Relaxed structures: Sc5HfCu4

In Sc5HfCu4, every Cu atom was replaced by Li, Mn, Ag or Au. Each began in the structure of Sc5HfCu4, and the atoms and the lattice relaxed within its symmetry.

Sc5HfCu4 (P4/mmm), relaxed in PBEsol:
{"group": "P4/mmm", "cell": {"a": 3.184, "c": 17.409}, "sites": [["Cu", "2h", 0.5, 0.5, 0.0927], ["Cu", "2h", 0.5, 0.5, 0.2789], ["Hf", "1d", 0.5, 0.5, 0.5], ["Sc", "1a", 0, 0, 0], ["Sc", "2g", 0, 0, 0.1864], ["Sc", "2g", 0, 0, 0.3736]]}

Sc5HfCu4 (P4/mmm), relaxed in r2SCAN+rVV10:
{"group": "P4/mmm", "cell": {"a": 3.201, "c": 17.569}, "sites": [["Cu", "2h", 0.5, 0.5, 0.092], ["Cu", "2h", 0.5, 0.5, 0.2777], ["Hf", "1d", 0.5, 0.5, 0.5], ["Sc", "1a", 0, 0, 0], ["Sc", "2g", 0, 0, 0.1857], ["Sc", "2g", 0, 0, 0.3719]]}

Sc5HfCu4 (P4/mmm), relaxed in HSE06:
{"group": "P4/mmm", "cell": {"a": 3.237, "c": 17.815}, "sites": [["Cu", "2h", 0.5, 0.5, 0.0917], ["Cu", "2h", 0.5, 0.5, 0.2781], ["Hf", "1d", 0.5, 0.5, 0.5], ["Sc", "1a", 0, 0, 0], ["Sc", "2g", 0, 0, 0.1852], ["Sc", "2g", 0, 0, 0.3727]]}

Sc5HfLi4 (P4/mmm), unstable to distortion according to a learned potential, relaxed in PBEsol:
{"group": "P4/mmm", "cell": {"a": 3.284, "c": 19.378}, "sites": [["Hf", "1d", 0.5, 0.5, 0.5], ["Li", "2h", 0.5, 0.5, 0.0951], ["Li", "2h", 0.5, 0.5, 0.29], ["Sc", "1a", 0, 0, 0], ["Sc", "2g", 0, 0, 0.189], ["Sc", "2g", 0, 0, 0.394]]}

Sc5HfLi4 (P4/mmm), unstable to distortion according to a learned potential, relaxed in r2SCAN+rVV10:
{"group": "P4/mmm", "cell": {"a": 3.325, "c": 19.477}, "sites": [["Hf", "1d", 0.5, 0.5, 0.5], ["Li", "2h", 0.5, 0.5, 0.0954], ["Li", "2h", 0.5, 0.5, 0.2898], ["Sc", "1a", 0, 0, 0], ["Sc", "2g", 0, 0, 0.1893], ["Sc", "2g", 0, 0, 0.3929]]}

Sc5HfLi4 (P4/mmm), unstable to distortion according to a learned potential, relaxed in HSE06:
{"group": "P4/mmm", "cell": {"a": 3.332, "c": 19.661}, "sites": [["Hf", "1d", 0.5, 0.5, 0.5], ["Li", "2h", 0.5, 0.5, 0.0952], ["Li", "2h", 0.5, 0.5, 0.288], ["Sc", "1a", 0, 0, 0], ["Sc", "2g", 0, 0, 0.188], ["Sc", "2g", 0, 0, 0.3919]]}

Sc5HfMn4 (P4/mmm), spin-polarized, unstable to distortion according to a learned potential, relaxed in PBEsol:
{"group": "P4/mmm", "cell": {"a": 3.158, "c": 17.194}, "sites": [["Hf", "1d", 0.5, 0.5, 0.5], ["Mn", "2h", 0.5, 0.5, 0.0937], ["Mn", "2h", 0.5, 0.5, 0.2756], ["Sc", "1a", 0, 0, 0], ["Sc", "2g", 0, 0, 0.186], ["Sc", "2g", 0, 0, 0.3695]]}

Sc5HfMn4 (P4/mmm), spin-polarized, unstable to distortion according to a learned potential, relaxed in r2SCAN+rVV10:
{"group": "P4/mmm", "cell": {"a": 3.357, "c": 17.775}, "sites": [["Hf", "1d", 0.5, 0.5, 0.5], ["Mn", "2h", 0.5, 0.5, 0.0964], ["Mn", "2h", 0.5, 0.5, 0.2859], ["Sc", "1a", 0, 0, 0], ["Sc", "2g", 0, 0, 0.192], ["Sc", "2g", 0, 0, 0.3824]]}

Sc5HfMn4 (P4/mmm), spin-polarized, unstable to distortion according to a learned potential, relaxed in HSE06:
{"group": "P4/mmm", "cell": {"a": 3.406, "c": 18.465}, "sites": [["Hf", "1d", 0.5, 0.5, 0.5], ["Mn", "2h", 0.5, 0.5, 0.0957], ["Mn", "2h", 0.5, 0.5, 0.2889], ["Sc", "1a", 0, 0, 0], ["Sc", "2g", 0, 0, 0.1928], ["Sc", "2g", 0, 0, 0.3865]]}

Sc5HfAg4 (P4/mmm), relaxed in PBEsol:
{"group": "P4/mmm", "cell": {"a": 3.307, "c": 18.192}, "sites": [["Ag", "2h", 0.5, 0.5, 0.0954], ["Ag", "2h", 0.5, 0.5, 0.2882], ["Hf", "1d", 0.5, 0.5, 0.5], ["Sc", "1a", 0, 0, 0], ["Sc", "2g", 0, 0, 0.1919], ["Sc", "2g", 0, 0, 0.3859]]}

Sc5HfAg4 (P4/mmm), relaxed in r2SCAN+rVV10:
{"group": "P4/mmm", "cell": {"a": 3.332, "c": 18.297}, "sites": [["Ag", "2h", 0.5, 0.5, 0.0948], ["Ag", "2h", 0.5, 0.5, 0.2871], ["Hf", "1d", 0.5, 0.5, 0.5], ["Sc", "1a", 0, 0, 0], ["Sc", "2g", 0, 0, 0.1911], ["Sc", "2g", 0, 0, 0.3845]]}

Sc5HfAg4 (P4/mmm), relaxed in HSE06:
{"group": "P4/mmm", "cell": {"a": 3.351, "c": 18.608}, "sites": [["Ag", "2h", 0.5, 0.5, 0.0947], ["Ag", "2h", 0.5, 0.5, 0.2868], ["Hf", "1d", 0.5, 0.5, 0.5], ["Sc", "1a", 0, 0, 0], ["Sc", "2g", 0, 0, 0.1915], ["Sc", "2g", 0, 0, 0.3841]]}

Sc5HfAu4 (P4/mmm), relaxed in PBEsol:
{"group": "P4/mmm", "cell": {"a": 3.303, "c": 17.934}, "sites": [["Au", "2h", 0.5, 0.5, 0.0956], ["Au", "2h", 0.5, 0.5, 0.2878], ["Hf", "1d", 0.5, 0.5, 0.5], ["Sc", "1a", 0, 0, 0], ["Sc", "2g", 0, 0, 0.1914], ["Sc", "2g", 0, 0, 0.3835]]}

Sc5HfAu4 (P4/mmm), relaxed in r2SCAN+rVV10:
{"group": "P4/mmm", "cell": {"a": 3.319, "c": 18.066}, "sites": [["Au", "2h", 0.5, 0.5, 0.0949], ["Au", "2h", 0.5, 0.5, 0.2863], ["Hf", "1d", 0.5, 0.5, 0.5], ["Sc", "1a", 0, 0, 0], ["Sc", "2g", 0, 0, 0.1906], ["Sc", "2g", 0, 0, 0.3819]]}

Sc5HfAu4 (P4/mmm), relaxed in HSE06:
{"group": "P4/mmm", "cell": {"a": 3.33, "c": 18.357}, "sites": [["Au", "2h", 0.5, 0.5, 0.095], ["Au", "2h", 0.5, 0.5, 0.2853], ["Hf", "1d", 0.5, 0.5, 0.5], ["Sc", "1a", 0, 0, 0], ["Sc", "2g", 0, 0, 0.1907], ["Sc", "2g", 0, 0, 0.3805]]}

Sc5HfLi4 (P4/mmm), held on the lattice of Sc5HfCu4, relaxed in r2SCAN:
{"group": "P4/mmm", "cell": {"a": 3.212, "c": 17.633}, "sites": [["Hf", "1d", 0.5, 0.5, 0.5], ["Li", "2h", 0.5, 0.5, 0.0951], ["Li", "2h", 0.5, 0.5, 0.2881], ["Sc", "1a", 0, 0, 0], ["Sc", "2g", 0, 0, 0.1906], ["Sc", "2g", 0, 0, 0.3845]]}

Sc5HfLi4 (P4/mmm), held on the lattice of Sc5HfCu4, relaxed in PBEsol:
{"group": "P4/mmm", "cell": {"a": 3.184, "c": 17.408}, "sites": [["Hf", "1d", 0.5, 0.5, 0.5], ["Li", "2h", 0.5, 0.5, 0.0954], ["Li", "2h", 0.5, 0.5, 0.2883], ["Sc", "1a", 0, 0, 0], ["Sc", "2g", 0, 0, 0.1909], ["Sc", "2g", 0, 0, 0.3853]]}

Sc5HfLi4 (P4/mmm), held on the lattice of Sc5HfCu4, relaxed in r2SCAN+rVV10:
{"group": "P4/mmm", "cell": {"a": 3.201, "c": 17.566}, "sites": [["Hf", "1d", 0.5, 0.5, 0.5], ["Li", "2h", 0.5, 0.5, 0.0952], ["Li", "2h", 0.5, 0.5, 0.2883], ["Sc", "1a", 0, 0, 0], ["Sc", "2g", 0, 0, 0.1908], ["Sc", "2g", 0, 0, 0.3844]]}

Sc5HfLi4 (P4/mmm), held on the lattice of Sc5HfCu4, relaxed in HSE06:
{"group": "P4/mmm", "cell": {"a": 3.237, "c": 17.817}, "sites": [["Hf", "1d", 0.5, 0.5, 0.5], ["Li", "2h", 0.5, 0.5, 0.0944], ["Li", "2h", 0.5, 0.5, 0.2872], ["Sc", "1a", 0, 0, 0], ["Sc", "2g", 0, 0, 0.1898], ["Sc", "2g", 0, 0, 0.3834]]}
